Crystal record: In7As4Sb3 (R3m)

This crystal was derived from Al7As4Sb3 (R3m; itself made from AlAs by substitution) by replacing Al by In.

Method
We optimised the atoms and lattice with plane-wave r2SCAN in our DFT code, keeping the symmetry. For comparison we relaxed it with PBEsol (our DFT code).

Computing times, on virtual CPUs of a shared AMD EPYC server
Method | k-points | One run
r2SCAN (our DFT code) | 6×6×6 | 95 s on 2 CPUs
PBEsol (our DFT code) | 6×6×6 | 1.9 min on 1 CPU
r2SCAN+D4 (VASP) | 6×6×6 | not given
HSE06 (our DFT code) | 4×4×4 | 51 s on 8 CPUs
HISS+SOC (our DFT code) | 4×4×4 | 4.7 min on 16 CPUs
One run is the wall time to compute the 14-atom cell from scratch, at fixed geometry with those k-points, plus any analysis of its bands, orbitals and charges, which differs between methods.

For the thermal conductivity, force constants were fitted to randomly displaced supercells, with k-meshes of their own, for the phonons' Boltzmann equation with three-phonon, four-phonon and isotope scattering. The crystal is perfect, ordered and at its 0 K volume, and conduction and scattering by electrons are left out. With r2SCAN or PBEsol, half of about 90 measured crystals came within a fifth and nine in ten within a factor of 2, not counting the softest and most anharmonic, for which no value is given. Where a gap was too narrow for Born charges, long-range dipole forces are left out, which in tests changed a value by up to about 10%. A random alloy can conduct several times less than an ordered one, and tens of times less if its masses differ widely. A learned potential lacks long-range dipole forces, and is typically 10 to 25% from DFT.

Structure
The crystal is trigonal (R3m). Its primitive cell in fractional coordinates:
a, b, c = 4.459, 4.459, 25.61 Å; α, β, γ = 94.99°, 94.99°, 60°
In 0.9969 0.9969 0.9907
In 0.2849 0.2849 0.8547
In 0.5729 0.5729 0.7188
In 0.8611 0.8611 0.5833
In 0.1438 0.1438 0.4313
In 0.4262 0.4262 0.2787
In 0.7143 0.7143 0.143
As 0.3196 0.3196 0.9588
As 0.6076 0.6076 0.8229
As 0.8956 0.8956 0.6869
As 0.7489 0.7489 0.2468
Sb 0.1807 0.1807 0.542
Sb 0.4634 0.4634 0.3901
Sb 0.034 0.034 0.102

Properties
Property | r2SCAN | PBEsol
Formation energy (eV/atom) | −0.299 | −0.116
Volume per atom (Å³) | 31.34 | 30.91
Mean lattice thermal conductivity at 300 K (W/(m K)) | 10.2 | 7.6
Bulk modulus (GPa) | n/a | 49

It has no band gap in r2SCAN. GAM in the program VASP disagrees on the volume per atom, giving 34.23 Å³.

Experiment
The measured band gap is 0.132 eV at 5 K (Jiang et al., 2023; on samples of about this composition whose sites are disordered), while HSE06 gives 0.00 eV.

Stability
At 0 K, r2SCAN finds no imaginary vibration at the zone centre, though the machine-learned potential PET-OMat-S+D3(BJ) finds a vibration that is very soft or unstable.